Relaxed structures: Sr4PtO6

In Sr4PtO6, one Pt atom in 4 was replaced by Fe or Rh. All runs used one cell of 44 atoms, in which the atoms and the lattice relaxed.

Sr4PtO6 (R-3c), relaxed in PBEsol (VASP):
{"group": "R-3c", "cell": {"a": 9.696, "c": 11.861}, "sites": [["O", "36f", 0.0269, 0.1856, 0.8999], ["Pt", "6b", 0, 0, 0], ["Sr", "6a", 0, 0, 0.25], ["Sr", "18e", 0, 0.3676, 0.75]]}

Fe substituting for Pt in Sr4PtO6 (R-3c), 1 in 4, spin-polarized, relaxed in PBEsol (VASP):
{"group": "R-3", "cell": {"a": 9.663, "c": 23.641}, "sites": [["Fe", "3a", 0, 0, 0], ["O", "18f", 0.024, 0.8473, 0.0468], ["O", "18f", 0.0254, 0.1857, 0.2997], ["O", "18f", 0.026, 0.1855, 0.8007], ["O", "18f", 0.0296, 0.8425, 0.5502], ["Pt", "3b", 0, 0, 0.5], ["Pt", "6c", 0, 0, 0.2494], ["Sr", "6c", 0, 0, 0.1229], ["Sr", "6c", 0, 0, 0.3746], ["Sr", "18f", 0.001, 0.3683, 0.8749], ["Sr", "18f", 0.0028, 0.6332, 0.6253]]}

Rh substituting for Pt in Sr4PtO6 (R-3c), 1 in 4, spin-polarized, relaxed in PBEsol (VASP):
{"group": "R-3", "cell": {"a": 9.689, "c": 23.682}, "sites": [["O", "18f", 0.0267, 0.8412, 0.5501], ["O", "18f", 0.0268, 0.1857, 0.2999], ["O", "18f", 0.0269, 0.1854, 0.8002], ["O", "18f", 0.027, 0.842, 0.0494], ["Pt", "3b", 0, 0, 0.5], ["Pt", "6c", 0, 0, 0.2498], ["Rh", "3a", 0, 0, 0], ["Sr", "6c", 0, 0, 0.124], ["Sr", "6c", 0, 0, 0.3749], ["Sr", "18f", 0, 0.6327, 0.125], ["Sr", "18f", 0.001, 0.6329, 0.6251]]}
